Relaxed structures: LaCuOS

In LaCuOS, every Cu atom was replaced by Ag or Au. Each began in the structure of LaCuOS, and the atoms and the lattice relaxed within its symmetry.

LaCuOS (P4/nmm), relaxed in r2SCAN (VASP):
{"group": "P4/nmm", "origin": 2, "cell": {"a": 3.977, "c": 8.53}, "sites": [["Cu", "2a", 0.25, 0.75, 0], ["La", "2c", 0.25, 0.25, 0.6485], ["O", "2b", 0.25, 0.75, 0.5], ["S", "2c", 0.25, 0.25, 0.1586]]}

LaCuOS (P4/nmm), relaxed in LDA (Quantum ESPRESSO):
{"group": "P4/nmm", "origin": 2, "cell": {"a": 3.904, "c": 8.299}, "sites": [["Cu", "2a", 0.25, 0.75, 0], ["La", "2c", 0.25, 0.25, 0.6524], ["O", "2b", 0.25, 0.75, 0.5], ["S", "2c", 0.25, 0.25, 0.159]]}

LaAgOS (P4/nmm), relaxed in r2SCAN (VASP):
{"group": "P4/nmm", "origin": 2, "cell": {"a": 4.066, "c": 9.086}, "sites": [["Ag", "2a", 0.25, 0.75, 0], ["La", "2c", 0.25, 0.25, 0.6354], ["O", "2b", 0.25, 0.75, 0.5], ["S", "2c", 0.25, 0.25, 0.1921]]}

LaAgOS (P4/nmm), relaxed in LDA (Quantum ESPRESSO):
{"group": "P4/nmm", "origin": 2, "cell": {"a": 3.994, "c": 8.719}, "sites": [["Ag", "2a", 0.25, 0.75, 0], ["La", "2c", 0.25, 0.25, 0.6407], ["O", "2b", 0.25, 0.75, 0.5], ["S", "2c", 0.25, 0.25, 0.192]]}

LaAuOS (P4/nmm), unstable to distortion according to a learned potential, relaxed in PBEsol (VASP):
{"group": "P4/nmm", "origin": 2, "cell": {"a": 4.031, "c": 8.765}, "sites": [["Au", "2a", 0.25, 0.75, 0], ["La", "2c", 0.25, 0.25, 0.6407], ["O", "2b", 0.25, 0.75, 0.5], ["S", "2c", 0.25, 0.25, 0.1995]]}
